Relaxed structures: CdGeN2

Biaxial strain was applied to CdGeN2 in the (0001) plane. Positive strain is tensile. Indices refer to the conventional cell of the ordered crystal (R3m). The atoms and the rest of the lattice relaxed, so that the only stress is the imposed one.

CdGeN2 (R3m), -1% biaxial strain in the (0001) plane, relaxed in PBE (VASP):
{"group": "R3m", "cell": {"a": 3.316, "c": 17.514}, "sites": [["Cd", "3a", 0, 0, 0.9985], ["Ge", "3a", 0, 0, 0.4928], ["N", "3a", 0, 0, 0.3919], ["N", "3a", 0, 0, 0.8669]]}

CdGeN2 (R3m), +1% biaxial strain in the (0001) plane, relaxed in PBE (VASP):
{"group": "R3m", "cell": {"a": 3.383, "c": 17.315}, "sites": [["Cd", "3a", 0, 0, 0.9998], ["Ge", "3a", 0, 0, 0.4931], ["N", "3a", 0, 0, 0.3906], ["N", "3a", 0, 0, 0.8664]]}

CdGeN2 (R3m), +2% biaxial strain in the (0001) plane, relaxed in PBE (VASP):
{"group": "R3m", "cell": {"a": 3.416, "c": 17.216}, "sites": [["Cd", "3a", 0, 0, 0.0005], ["Ge", "3a", 0, 0, 0.4933], ["N", "3a", 0, 0, 0.39], ["N", "3a", 0, 0, 0.8662]]}

CdGeN2 (R3m), +2% biaxial strain in the (0001) plane, other dimensions held, relaxed in PBE (VASP):
{"group": "R3m", "cell": {"a": 3.416, "c": 17.417}, "sites": [["Cd", "3a", 0, 0, 0.0005], ["Ge", "3a", 0, 0, 0.4929], ["N", "3a", 0, 0, 0.3905], ["N", "3a", 0, 0, 0.8662]]}
